Crystal record: Mo3IrO8 (P2/m)

Mo3IrO8 was modelled from Ru3IrO8 (P2/m; itself made from RuO2 by substitution) by replacing Ru by Mo.

Structure relaxed by r2SCAN in the program VASP. Relaxed separately: PBEsol (VASP) and the machine-learned potential MACE-MPA-0.

Computing times, on virtual CPUs of a shared Intel Xeon server
Method | k-points | One run
r2SCAN (VASP) | 8×11×4 | 3.4 min on 16 CPUs
PBEsol (VASP) | 8×11×4 | 12 min on 8 CPUs
MS2 (VASP) | 8×11×4 | 5.8 min on 16 CPUs
MACE-MPA-0 | n/a | under 1 s on 1 CPU
One run is the wall time to compute the 12-atom cell from scratch, at fixed geometry with those k-points, plus any analysis of its bands, orbitals and charges, which differs between methods.

r2SCAN often misses the gap of magnetic compounds like this one. The density of states is a broadened average over interpolated bands, and can be 20% or more from the value at the Fermi level itself. The spins were started parallel, and another order may lie lower.

The crystal is monoclinic (P2/m). Its primitive cell in POSCAR format:
Mo3IrO8
1.0
4.6011 0 -0.0138
0 3.1836 0
-0.0275 0 9.2103
O Mo Ir
8 3 1
Direct
0.8103 0.5 0.8473
0.1897 0.5 0.1527
0.6931 0 0.0978
0.3069 0 0.9022
0.8037 0.5 0.3457
0.1963 0.5 0.6543
0.6993 0 0.5983
0.3007 0 0.4017
0.0022 0 0.7553
0.5 0.5 0.5
0.9978 0 0.2447
0.5 0.5 0

Formation energy (eV/atom): r2SCAN gives −1.807, PBEsol gives −1.634
Spin moment per atom (μB): r2SCAN gives 0.42, PBEsol gives 0.40
Volume per atom (Å³): r2SCAN gives 11.24, PBEsol gives 11.06, MACE-MPA-0 gives 11.91
Bulk modulus (GPa): MACE-MPA-0 gives 210
Density of states within 0.4 eV of E_F (states/eV per atom): r2SCAN gives 0.26, PBEsol gives 0.50

It has no band gap in r2SCAN, and the states at the Fermi level are mainly Mo d. In Quantum ESPRESSO, PBEsol converged to another spin state.

At 0 K, MACE-MPA-0 finds no imaginary vibration in a supercell of 48 atoms.